Relaxed structures: Pb3STe2

In Pb3STe2, every Pb atom was replaced by Sn or Eu. Each began in the structure of Pb3STe2, and the atoms and the lattice relaxed within its symmetry.

Pb3STe2 (P-3m1), relaxed in PBE (our DFT code):
{"group": "P-3m1", "cell": {"a": 4.509, "c": 11.054}, "sites": [["Pb", "1b", 0, 0, 0.5], ["Pb", "2d", "1/3", "2/3", 0.1444], ["S", "1a", 0, 0, 0], ["Te", "2d", "1/3", "2/3", 0.6773]]}

Pb3STe2 (P-3m1), relaxed in PBE+U (VASP):
{"group": "P-3m1", "cell": {"a": 4.5, "c": 11.04}, "sites": [["Pb", "1b", 0, 0, 0.5], ["Pb", "2d", "1/3", "2/3", 0.144], ["S", "1a", 0, 0, 0], ["Te", "2d", "1/3", "2/3", 0.6775]]}

Pb3STe2 (P-3m1), relaxed in WC (SIESTA):
{"group": "P-3m1", "cell": {"a": 4.449, "c": 10.887}, "sites": [["Pb", "1b", 0, 0, 0.5], ["Pb", "2d", "1/3", "2/3", 0.1439], ["S", "1a", 0, 0, 0], ["Te", "2d", "1/3", "2/3", 0.6776]]}

Sn3STe2 (P-3m1), relaxed in PBE (our DFT code):
{"group": "P-3m1", "cell": {"a": 4.404, "c": 10.729}, "sites": [["S", "1a", 0, 0, 0], ["Sn", "1b", 0, 0, 0.5], ["Sn", "2d", "1/3", "2/3", 0.1428], ["Te", "2d", "1/3", "2/3", 0.6784]]}

Sn3STe2 (P-3m1), relaxed in PBE+U (VASP):
{"group": "P-3m1", "cell": {"a": 4.398, "c": 10.723}, "sites": [["S", "1a", 0, 0, 0], ["Sn", "1b", 0, 0, 0.5], ["Sn", "2d", "1/3", "2/3", 0.1426], ["Te", "2d", "1/3", "2/3", 0.6785]]}

Sn3STe2 (P-3m1), relaxed in WC (SIESTA):
{"group": "P-3m1", "cell": {"a": 4.357, "c": 10.576}, "sites": [["S", "1a", 0, 0, 0], ["Sn", "1b", 0, 0, 0.5], ["Sn", "2d", "1/3", "2/3", 0.1421], ["Te", "2d", "1/3", "2/3", 0.6789]]}

Eu3STe2 (P-3m1), spin-polarized, relaxed in PBE+U (VASP):
{"group": "P-3m1", "cell": {"a": 4.537, "c": 11.209}, "sites": [["Eu", "1b", 0, 0, 0.5], ["Eu", "2d", "1/3", "2/3", 0.1456], ["S", "1a", 0, 0, 0], ["Te", "2d", "1/3", "2/3", 0.6767]]}

Eu3STe2 (P-3m1), spin-polarized, relaxed in r2SCAN (our DFT code):
{"group": "P-3m1", "cell": {"a": 4.462, "c": 11.019}, "sites": [["Eu", "1b", 0, 0, 0.5], ["Eu", "2d", "1/3", "2/3", 0.1441], ["S", "1a", 0, 0, 0], ["Te", "2d", "1/3", "2/3", 0.6771]]}

Sn3STe2 (P-3m1), held on the lattice of Pb3STe2, relaxed in PBE (our DFT code):
{"group": "P-3m1", "cell": {"a": 4.509, "c": 11.059}, "sites": [["S", "1a", 0, 0, 0], ["Sn", "1b", 0, 0, 0.5], ["Sn", "2d", "1/3", "2/3", 0.1442], ["Te", "2d", "1/3", "2/3", 0.6775]]}

Sn3STe2 (P-3m1), held on the lattice of Pb3STe2, relaxed in PBE+U (VASP):
{"group": "P-3m1", "cell": {"a": 4.499, "c": 11.045}, "sites": [["S", "1a", 0, 0, 0], ["Sn", "1b", 0, 0, 0.5], ["Sn", "2d", "1/3", "2/3", 0.1439], ["Te", "2d", "1/3", "2/3", 0.6776]]}
